Computed properties of KYSn2O6 (I-42m)

This crystal was modelled from CsLaSn2O6 (I-42m; itself made from BaPbO3 by substitution) by replacing La by Y, then replacing Cs by K.

Method
We optimised the atoms and lattice with plane-wave PBEsol in VASP, keeping the symmetry. For comparison we relaxed it with the machine-learned potential MACE-MPA-0.

Computing times, on virtual CPUs of a shared server
Method | k-points | One run
PBEsol (VASP) | 8×8×8 | 5.9 min on 1 CPU
MACE-MPA-0 | n/a | under 1 s on 1 CPU
One run is the wall time to compute the 10-atom cell from scratch, at fixed geometry with those k-points, plus any analysis of its bands, orbitals and charges, which differs between methods.

A machine-learned potential finds that this structure, once disturbed, distorts and gains at least 36 meV per atom.

Structure
The crystal is tetragonal (I-42m). Its primitive cell in extended XYZ format, in Å:
10
Lattice="-2.7848 2.7848 4.1223 2.7848 -2.7848 4.1223 2.7848 2.7848 -4.1223" pbc="T T T"
O 0.998 0.998 2.331
O -0.998 0.998 5.914
O 0.998 -0.998 5.914
O 1.786 1.786 -1.792
O 0 2.785 0
O 2.785 0 0
Sn 0 2.785 2.061
Sn 2.785 0 2.061
K 0 0 0
Y 0 0 4.122

Y has 8 O at 2.28 to 2.78 Å.

Stability
At 0 K, MACE-MPA-0 finds it unstable, with imaginary vibration at the zone centre (down to 172i cm⁻¹).

Properties
Property | Method and value
Band gap (eV) | PBEsol gives 1.68
Formation energy (eV/atom) | PBEsol gives −2.174, MACE-MPA-0 gives −2.187
Volume per atom (Å³) | PBEsol gives 12.79, MACE-MPA-0 gives 13.25
Harmonic-mean electron mass (m_e) | PBEsol gives 0.314
Harmonic-mean hole mass (m_e) | PBEsol gives 1.18

In PBEsol the gap is direct; the valence edge is mainly O p; the conduction edge is mainly Sn s and O s.